Relaxed structures: CsGeI3

In CsGeI3, every Cs atom was replaced by Na, K, Rb or Tl. Each began in the structure of CsGeI3, and the atoms and the lattice relaxed within its symmetry.

CsGeI3 (R3m), relaxed in r2SCAN (VASP):
{"group": "R3m", "cell": {"a": 8.432, "c": 10.749}, "sites": [["Cs", "3a", 0, 0, 0.0096], ["Ge", "3a", 0, 0, 0.5426], ["I", "9b", 0.1695, 0.3389, 0.3366]]}

CsGeI3 (R3m), relaxed in LDA (CP2K):
{"group": "R3m", "cell": {"a": 8.162, "c": 10.139}, "sites": [["Cs", "3a", 0, 0, 0.009], ["Ge", "3a", 0, 0, 0.5314], ["I", "9b", 0.0029, 0.5015, 0.0072]]}

NaGeI3 (R3m), unstable to distortion according to a learned potential, relaxed in r2SCAN (VASP):
{"group": "R3m", "cell": {"a": 8.338, "c": 11.33}, "sites": [["Ge", "3a", 0, 0, 0.515], ["I", "9b", 0.1698, 0.3396, 0.3054], ["Na", "3a", 0, 0, 0.1309]]}

NaGeI3 (R3m), unstable to distortion according to a learned potential, relaxed in PBEsol (VASP):
{"group": "R3m", "cell": {"a": 8.151, "c": 10.547}, "sites": [["Ge", "3a", 0, 0, 0.5062], ["I", "9b", 0.0007, 0.5003, 0.9809], ["Na", "3a", 0, 0, 0.1131]]}

NaGeI3 (R3m), unstable to distortion according to a learned potential, relaxed in LDA (GPAW):
{"group": "R3m", "cell": {"a": 8.051, "c": 10.301}, "sites": [["Ge", "3a", 0, 0, 0.5014], ["I", "9b", 0.0017, 0.5008, 0.9824], ["Na", "3a", 0, 0, 0.1134]]}

KGeI3 (R3m), unstable to distortion according to a learned potential, relaxed in PBEsol (VASP):
{"group": "R3m", "cell": {"a": 8.161, "c": 10.281}, "sites": [["Ge", "3a", 0, 0, 0.5185], ["I", "9b", 0.0023, 0.5012, 0.9978], ["K", "3a", 0, 0, 0.0501]]}

KGeI3 (R3m), unstable to distortion according to a learned potential, relaxed in LDA (GPAW):
{"group": "R3m", "cell": {"a": 8.04, "c": 10.088}, "sites": [["Ge", "3a", 0, 0, 0.5113], ["I", "9b", 0.0026, 0.5013, 0.9987], ["K", "3a", 0, 0, 0.0547]]}

RbGeI3 (R3m), unstable to distortion according to a learned potential, relaxed in PBEsol (VASP):
{"group": "R3m", "cell": {"a": 8.209, "c": 10.114}, "sites": [["Ge", "3a", 0, 0, 0.5222], ["I", "9b", 0.001, 0.5005, 0.008], ["Rb", "3a", 0, 0, 0.0157]]}

RbGeI3 (R3m), unstable to distortion according to a learned potential, relaxed in LDA (CP2K):
{"group": "R3m", "cell": {"a": 8.119, "c": 10.141}, "sites": [["Ge", "3a", 0, 0, 0.5289], ["I", "9b", 0.0038, 0.5019, 0.004], ["Rb", "3a", 0, 0, 0.0212]]}

TlGeI3 (R3m), unstable to distortion according to a learned potential, relaxed in PBEsol (VASP):
{"group": "R3m", "cell": {"a": 8.097, "c": 10.438}, "sites": [["Ge", "3a", 0, 0, 0.5086], ["I", "9b", 0.0024, 0.5012, 0.9887], ["Tl", "3a", 0, 0, 0.0874]]}

TlGeI3 (R3m), unstable to distortion according to a learned potential, relaxed in LDA (GPAW):
{"group": "R3m", "cell": {"a": 7.978, "c": 10.24}, "sites": [["Ge", "3a", 0, 0, 0.5049], ["I", "9b", 0.0029, 0.5015, 0.9899], ["Tl", "3a", 0, 0, 0.0874]]}

TlGeI3 (R3m), held on the lattice of CsGeI3, relaxed in r2SCAN (VASP):
{"group": "R3m", "cell": {"a": 8.432, "c": 10.745}, "sites": [["Ge", "3a", 0, 0, 0.5213], ["I", "9b", 0.1691, 0.3383, 0.3164], ["Tl", "3a", 0, 0, 0.0914]]}

TlGeI3 (R3m), held on the lattice of CsGeI3, relaxed in PBEsol (VASP):
{"group": "R3m", "cell": {"a": 8.249, "c": 10.166}, "sites": [["Ge", "3a", 0, 0, 0.5069], ["I", "9b", 0.002, 0.501, 0.9895], ["Tl", "3a", 0, 0, 0.0865]]}

TlGeI3 (R3m), held on the lattice of CsGeI3, relaxed in LDA (GPAW):
{"group": "R3m", "cell": {"a": 8.128, "c": 9.956}, "sites": [["Ge", "3a", 0, 0, 0.5031], ["I", "9b", 0.0028, 0.5014, 0.9909], ["Tl", "3a", 0, 0, 0.0861]]}
